Relaxed structures: Ta4CoCuAl4

In Ta4CoCuAl4, every Co atom was replaced by Ni, Ir or Pt. Each began in the structure of Ta4CoCuAl4, and the atoms and the lattice relaxed within its symmetry.

Ta4CoCuAl4 (Amm2), spin-polarized, relaxed in r2SCAN:
{"group": "Amm2", "cell": {"a": 4.02, "b": 4.02, "c": 18.914}, "sites": [["Al", "2a", 0, 0, 0.0035], ["Al", "2a", 0, 0, 0.7853], ["Al", "2b", 0.5, 0, 0.2853], ["Al", "2b", 0.5, 0, 0.5036], ["Co", "2a", 0, 0, 0.2067], ["Cu", "2b", 0.5, 0, 0.7088], ["Ta", "2a", 0, 0, 0.3907], ["Ta", "2a", 0, 0, 0.6121], ["Ta", "2b", 0.5, 0, 0.1115], ["Ta", "2b", 0.5, 0, 0.8924]]}

Ta4CoCuAl4 (Amm2), spin-polarized, relaxed in PBEsol:
{"group": "Amm2", "cell": {"a": 3.995, "b": 3.997, "c": 18.77}, "sites": [["Al", "2a", 0, 0, 0.0037], ["Al", "2a", 0, 0, 0.7847], ["Al", "2b", 0.5, 0, 0.2847], ["Al", "2b", 0.5, 0, 0.5035], ["Co", "2a", 0, 0, 0.2085], ["Cu", "2b", 0.5, 0, 0.7078], ["Ta", "2a", 0, 0, 0.3903], ["Ta", "2a", 0, 0, 0.6123], ["Ta", "2b", 0.5, 0, 0.112], ["Ta", "2b", 0.5, 0, 0.8926]]}

Ta4CoCuAl4 (Amm2), spin-polarized, relaxed in HSE12:
{"group": "Amm2", "cell": {"a": 4.021, "b": 4.033, "c": 19.021}, "sites": [["Al", "2a", 0, 0, 0.0031], ["Al", "2a", 0, 0, 0.7863], ["Al", "2b", 0.5, 0, 0.2863], ["Al", "2b", 0.5, 0, 0.5035], ["Co", "2a", 0, 0, 0.2066], ["Cu", "2b", 0.5, 0, 0.7086], ["Ta", "2a", 0, 0, 0.3912], ["Ta", "2a", 0, 0, 0.6113], ["Ta", "2b", 0.5, 0, 0.1107], ["Ta", "2b", 0.5, 0, 0.8924]]}

Ta4CoCuAl4 (Amm2), spin-polarized, relaxed in HSE06:
{"group": "Amm2", "cell": {"a": 4.026, "b": 4.034, "c": 19.008}, "sites": [["Al", "2a", 0, 0, 0.0032], ["Al", "2a", 0, 0, 0.7861], ["Al", "2b", 0.5, 0, 0.2862], ["Al", "2b", 0.5, 0, 0.5036], ["Co", "2a", 0, 0, 0.2064], ["Cu", "2b", 0.5, 0, 0.7086], ["Ta", "2a", 0, 0, 0.3911], ["Ta", "2a", 0, 0, 0.6115], ["Ta", "2b", 0.5, 0, 0.1109], ["Ta", "2b", 0.5, 0, 0.8924]]}

Ta4CuNiAl4 (Amm2), relaxed in PBEsol:
{"group": "Amm2", "cell": {"a": 3.993, "b": 3.997, "c": 18.868}, "sites": [["Al", "2a", 0, 0, 0.0037], ["Al", "2a", 0, 0, 0.7849], ["Al", "2b", 0.5, 0, 0.2849], ["Al", "2b", 0.5, 0, 0.5034], ["Cu", "2b", 0.5, 0, 0.7071], ["Ni", "2a", 0, 0, 0.2098], ["Ta", "2a", 0, 0, 0.3908], ["Ta", "2a", 0, 0, 0.6116], ["Ta", "2b", 0.5, 0, 0.1115], ["Ta", "2b", 0.5, 0, 0.8922]]}

Ta4CuNiAl4 (Amm2), relaxed in HSE12:
{"group": "Amm2", "cell": {"a": 4.007, "b": 4.013, "c": 18.937}, "sites": [["Al", "2a", 0, 0, 0.0037], ["Al", "2a", 0, 0, 0.7845], ["Al", "2b", 0.5, 0, 0.2845], ["Al", "2b", 0.5, 0, 0.5033], ["Cu", "2b", 0.5, 0, 0.7073], ["Ni", "2a", 0, 0, 0.2126], ["Ta", "2a", 0, 0, 0.3899], ["Ta", "2a", 0, 0, 0.6114], ["Ta", "2b", 0.5, 0, 0.1104], ["Ta", "2b", 0.5, 0, 0.8925]]}

Ta4CuIrAl4 (Amm2), relaxed in PBEsol:
{"group": "Amm2", "cell": {"a": 4.007, "b": 4.001, "c": 19.236}, "sites": [["Al", "2a", 0, 0, 0.2102], ["Al", "2a", 0, 0, 0.9976], ["Al", "2b", 0.5, 0, 0.4976], ["Al", "2b", 0.5, 0, 0.7103], ["Cu", "2b", 0.5, 0, 0.2949], ["Ir", "2a", 0, 0, 0.7903], ["Ta", "2a", 0, 0, 0.3923], ["Ta", "2a", 0, 0, 0.6086], ["Ta", "2b", 0.5, 0, 0.1051], ["Ta", "2b", 0.5, 0, 0.8931]]}

Ta4CuIrAl4 (Amm2), relaxed in HSE12:
{"group": "Amm2", "cell": {"a": 4.027, "b": 4.032, "c": 19.177}, "sites": [["Al", "2a", 0, 0, 0.0026], ["Al", "2a", 0, 0, 0.7892], ["Al", "2b", 0.5, 0, 0.2893], ["Al", "2b", 0.5, 0, 0.5024], ["Cu", "2b", 0.5, 0, 0.7058], ["Ir", "2a", 0, 0, 0.2108], ["Ta", "2a", 0, 0, 0.3898], ["Ta", "2a", 0, 0, 0.6084], ["Ta", "2b", 0.5, 0, 0.1055], ["Ta", "2b", 0.5, 0, 0.8962]]}

Ta4CuPtAl4 (Amm2), relaxed in PBEsol:
{"group": "Amm2", "cell": {"a": 4.009, "b": 4.011, "c": 19.361}, "sites": [["Al", "2a", 0, 0, 0.0022], ["Al", "2a", 0, 0, 0.7908], ["Al", "2b", 0.5, 0, 0.2908], ["Al", "2b", 0.5, 0, 0.5021], ["Cu", "2b", 0.5, 0, 0.7029], ["Pt", "2a", 0, 0, 0.2116], ["Ta", "2a", 0, 0, 0.3926], ["Ta", "2a", 0, 0, 0.6062], ["Ta", "2b", 0.5, 0, 0.106], ["Ta", "2b", 0.5, 0, 0.8947]]}

Ta4CuPtAl4 (Amm2), relaxed in HSE12:
{"group": "Amm2", "cell": {"a": 4.021, "b": 4.038, "c": 19.401}, "sites": [["Al", "2a", 0, 0, 0.0024], ["Al", "2a", 0, 0, 0.7905], ["Al", "2b", 0.5, 0, 0.2907], ["Al", "2b", 0.5, 0, 0.502], ["Cu", "2b", 0.5, 0, 0.7031], ["Pt", "2a", 0, 0, 0.2132], ["Ta", "2a", 0, 0, 0.3916], ["Ta", "2a", 0, 0, 0.6062], ["Ta", "2b", 0.5, 0, 0.1047], ["Ta", "2b", 0.5, 0, 0.8955]]}

Ta4CuPtAl4 (Amm2), relaxed in HSE06:
{"group": "Amm2", "cell": {"a": 4.023, "b": 4.039, "c": 19.432}, "sites": [["Al", "2a", 0, 0, 0.0023], ["Al", "2a", 0, 0, 0.7906], ["Al", "2b", 0.5, 0, 0.2908], ["Al", "2b", 0.5, 0, 0.502], ["Cu", "2b", 0.5, 0, 0.7031], ["Pt", "2a", 0, 0, 0.213], ["Ta", "2a", 0, 0, 0.3918], ["Ta", "2a", 0, 0, 0.6061], ["Ta", "2b", 0.5, 0, 0.105], ["Ta", "2b", 0.5, 0, 0.8953]]}
